Relaxed structures: CuAlTe2

In CuAlTe2, every Al atom was replaced by Ga or In. Each began in the structure of CuAlTe2, and the atoms and the lattice relaxed within its symmetry.

CuGaTe2 (R3m), held on the lattice of CuAlTe2, relaxed in PBEsol (GPAW):
{"group": "R3m", "cell": {"a": 4.255, "c": 20.626}, "sites": [["Cu", "3a", 0, 0, 0.5075], ["Ga", "3a", 0, 0, 0.9924], ["Te", "3a", 0, 0, 0.3822], ["Te", "3a", 0, 0, 0.8679]]}
